Crystal record: LiAgCl2 (I-42d)

The starting structure is a calculated one from the Open Quantum Materials Database.

r2SCAN: meta-GGA DFT (our DFT code), gave the structure
HSE06: hybrid DFT (VASP), at the r2SCAN geometry
PBEsol: plane-wave DFT (our DFT code), relaxed for itself
AM05+SOC: plane-wave DFT (VASP), at the r2SCAN geometry

Computing times, on virtual CPUs of a shared AMD EPYC server
Method | k-points | One run
r2SCAN (our DFT code) | 6×6×6 | 52 s on 1 CPU
PBEsol (our DFT code) | 6×6×6 | 24 s on 1 CPU
AM05+SOC (VASP) | 6×6×6 | not given
TASK (VASP) | 6×6×6 | not given
r2SCAN+D3(BJ) (our DFT code) | 6×6×6 | 28 s on 1 CPU
HSE06 (VASP) | 4×4×4 | not given
PBE0 (our DFT code) | 4×4×4 | 56 s on 2 CPUs
HSE06+BSE (VASP) | 6×6×6 | not given
One run is the wall time to compute the 8-atom cell from scratch, at fixed geometry with those k-points, plus any analysis of its bands, orbitals and charges, which differs between methods. The time of a method with +BSE in its name includes its semilocal bands and screening, but not the run whose gap it borrows.

data_LiAgCl2
_symmetry_space_group_name_H-M 'I-42d'
_symmetry_Int_Tables_number 122
_cell_length_a 5.793
_cell_length_b 5.793
_cell_length_c 11.068
_cell_angle_alpha 90
_cell_angle_beta 90
_cell_angle_gamma 90
loop_
_atom_site_label
_atom_site_fract_x
_atom_site_fract_y
_atom_site_fract_z
Li1 0 0 0
Cl1 0.25 0.2852 0.375
Ag1 0 0 0.5

Li has 4 Cl at 2.36 Å; Ag has 4 Cl at 2.60 Å.

Band gap (eV): r2SCAN gives 3.06, HSE06 gives 4.12, PBEsol gives 2.48, AM05+SOC gives 2.57
Formation energy (eV/atom): r2SCAN gives −1.334, PBEsol gives −1.142
Volume per atom (Å³): r2SCAN gives 23.22, PBEsol gives 22.55
Bulk modulus (GPa): PBEsol gives 29
Harmonic-mean electron mass (m_e): r2SCAN gives 0.454, PBEsol gives 0.425
Harmonic-mean hole mass (m_e): r2SCAN gives 3.34, PBEsol gives 2.55
Long-wavelength refractive index: r2SCAN gives 1.71, PBEsol gives 1.80
Shear modulus (GPa): PBEsol gives 5
Debye temperature from elasticity (K): PBEsol gives 139

In r2SCAN the gap is direct; the valence edge is mainly Ag d and Cl p; the conduction edge is mainly Ag s and Cl s. TASK in the program VASP disagrees on the harmonic-mean hole mass, giving 4.42 m_e. Excitons were added by the Bethe-Salpeter equation (HSE06+BSE, in VASP), on r2SCAN bands moved rigidly to the gap of HSE06. In tests, such excitons' binding energies lay 10 to 90% above those of published calculations. The ions are held still. In a polar crystal their screening weakens the real binding, at times severalfold if it is well under 1 eV. The equation's k-mesh and limited bands can put its refractive index 5% off, or 10% near the absorption edge. HSE06's gap is often 1 to 3 eV too narrow in a wide-gap crystal, and about 1 eV in a thin film, which puts the excitons too low by as much, and an index up to 15% too high. In HSE06+BSE, the lowest direct exciton's binding energy is 0.98 eV, the lowest bright exciton's energy is 3.14 eV and the mean refractive index at 589 nm is 1.83. The binding energy counts from the smallest direct gap, and that exciton is bright.

At 0 K, r2SCAN finds a vibration that is very soft or unstable.